Relaxed structures: NaLaTi2O6

Biaxial strain was applied to NaLaTi2O6 in the (110) plane. Positive strain is tensile. The atoms and the rest of the lattice relaxed, so that the only stress is the imposed one.

NaLaTi2O6 (P4/mmm), -1% biaxial strain in the (110) plane, relaxed in r2SCAN (VASP):
{"group": "Cmmm", "cell": {"a": 5.413, "b": 5.509, "c": 7.748}, "sites": [["La", "2b", 0, 0.5, 0], ["Na", "2c", 0, 0.5, 0.5], ["O", "2a", 0, 0, 0], ["O", "2d", 0, 0, 0.5], ["O", "8m", 0.25, 0.25, 0.234], ["Ti", "4k", 0, 0, 0.2596]]}

NaLaTi2O6 (P4/mmm), -1% biaxial strain in the (110) plane, relaxed in PBE (GPAW):
{"group": "Cmmm", "cell": {"a": 5.454, "b": 5.55, "c": 7.798}, "sites": [["La", "2b", 0, 0.5, 0], ["Na", "2c", 0, 0.5, 0.5], ["O", "2a", 0, 0, 0], ["O", "2d", 0, 0, 0.5], ["O", "8m", 0.25, 0.25, 0.2334], ["Ti", "4k", 0, 0, 0.259]]}

NaLaTi2O6 (P4/mmm), +1% biaxial strain in the (110) plane, relaxed in r2SCAN (VASP):
{"group": "Cmmm", "cell": {"a": 5.428, "b": 5.523, "c": 7.905}, "sites": [["La", "2b", 0, 0.5, 0], ["Na", "2c", 0, 0.5, 0.5], ["O", "2a", 0, 0, 0], ["O", "2d", 0, 0, 0.5], ["O", "8m", 0.25, 0.25, 0.2336], ["Ti", "4k", 0, 0, 0.2606]]}

NaLaTi2O6 (P4/mmm), +1% biaxial strain in the (110) plane, relaxed in PBE (GPAW):
{"group": "Cmmm", "cell": {"a": 5.468, "b": 5.564, "c": 7.955}, "sites": [["La", "2b", 0, 0.5, 0], ["Na", "2c", 0, 0.5, 0.5], ["O", "2a", 0, 0, 0], ["O", "2d", 0, 0, 0.5], ["O", "8m", 0.25, 0.25, 0.2329], ["Ti", "4k", 0, 0, 0.2599]]}

NaLaTi2O6 (P4/mmm), +2% biaxial strain in the (110) plane, relaxed in r2SCAN (VASP):
{"group": "Cmmm", "cell": {"a": 5.389, "b": 5.577, "c": 7.983}, "sites": [["La", "2b", 0, 0.5, 0], ["Na", "2c", 0, 0.5, 0.5], ["O", "2a", 0, 0, 0], ["O", "2d", 0, 0, 0.5], ["O", "8m", 0.25, 0.25, 0.2334], ["Ti", "4k", 0, 0, 0.2611]]}

NaLaTi2O6 (P4/mmm), +2% biaxial strain in the (110) plane, relaxed in PBE (GPAW):
{"group": "Cmmm", "cell": {"a": 5.428, "b": 5.619, "c": 8.034}, "sites": [["La", "2b", 0, 0.5, 0], ["Na", "2c", 0, 0.5, 0.5], ["O", "2a", 0, 0, 0], ["O", "2d", 0, 0, 0.5], ["O", "8m", 0.25, 0.25, 0.2328], ["Ti", "4k", 0, 0, 0.2605]]}

NaLaTi2O6 (P4/mmm), +2% biaxial strain in the (110) plane, other dimensions held, relaxed in r2SCAN (VASP):
{"group": "Cmmm", "cell": {"a": 5.468, "b": 5.577, "c": 7.983}, "sites": [["La", "2b", 0, 0.5, 0], ["Na", "2c", 0, 0.5, 0.5], ["O", "2a", 0, 0, 0], ["O", "2d", 0, 0, 0.5], ["O", "8m", 0.25, 0.25, 0.233], ["Ti", "4k", 0, 0, 0.2603]]}

NaLaTi2O6 (P4/mmm), +2% biaxial strain in the (110) plane, other dimensions held, relaxed in PBE (GPAW):
{"group": "Cmmm", "cell": {"a": 5.509, "b": 5.619, "c": 8.034}, "sites": [["La", "2b", 0, 0.5, 0], ["Na", "2c", 0, 0.5, 0.5], ["O", "2a", 0, 0, 0], ["O", "2d", 0, 0, 0.5], ["O", "8m", 0.25, 0.25, 0.2324], ["Ti", "4k", 0, 0, 0.2597]]}
